Tetragonal MgHf3ZrZn from first principles

This crystal was derived from MgZr4Zn (P4/mmm) by replacing 75% of the Zr by Hf in an ordered pattern.

Structure relaxed by PBEsol in a DFT program. Relaxed separately: the hybrid HSEsol, the machine-learned potential PET-OMat-S and r2SCAN.

Computing times, on virtual CPUs of a shared AMD EPYC server
Method | k-points | One run
PBEsol | 8×8×8 | 1.9 min on 1 CPU
r2SCAN | 8×8×8 | 59 s on 2 CPUs
HSEsol | 8×8×8 | 78 s on 16 CPUs
PET-OMat-S | n/a | under 1 s on 1 CPU
One run is the wall time to compute the 12-atom cell from scratch, at fixed geometry with those k-points, plus any analysis of its bands, orbitals and charges, which differs between methods.

HSEsol tends to make a metal's bands too wide and its moments too large, so a GGA is often nearer to measurement. HSEsol is HSE06's screened hybrid on PBEsol in place of PBE. The density of states is a broadened average over interpolated bands, and can be 20% or more from the value at the Fermi level itself.

data_MgHf3ZrZn
_symmetry_space_group_name_H-M 'I4/mmm'
_symmetry_Int_Tables_number 139
_cell_length_a 4.457
_cell_length_b 4.457
_cell_length_c 24.942
_cell_angle_alpha 90
_cell_angle_beta 90
_cell_angle_gamma 90
loop_
_atom_site_label
_atom_site_fract_x
_atom_site_fract_y
_atom_site_fract_z
Mg1 0 0 0
Mg2 0 0 0.5
Zn1 0 0.5 0.25
Hf1 0 0 0.1767
Zr1 0 0 0.3215
Hf2 0 0.5 0.0935

At 0 K, PBEsol finds no imaginary vibration at the zone centre. Its PBEsol energy of mixing from MgZr4Zn and MgHf4Zn in the P4/mmm structure is +10 meV/atom.

Property | PBEsol | HSEsol | PET-OMat-S | r2SCAN
Formation energy (eV/atom) | −0.062 | n/a | −0.072 | −0.075
Volume per atom (Å³) | 20.64 | 20.93 | 21.54 | 21.19
Bulk modulus (GPa) | 89 | n/a | 70 | 89
Density of states within 0.4 eV of E_F (states/eV per atom) | 0.82 | 0.56 | n/a | 0.71
Shear modulus (GPa) | 44 | n/a | 32 | 44
Debye temperature from elasticity (K) | 258 | n/a | 222 | 260

It has no band gap in PBEsol. It has none in HSEsol either.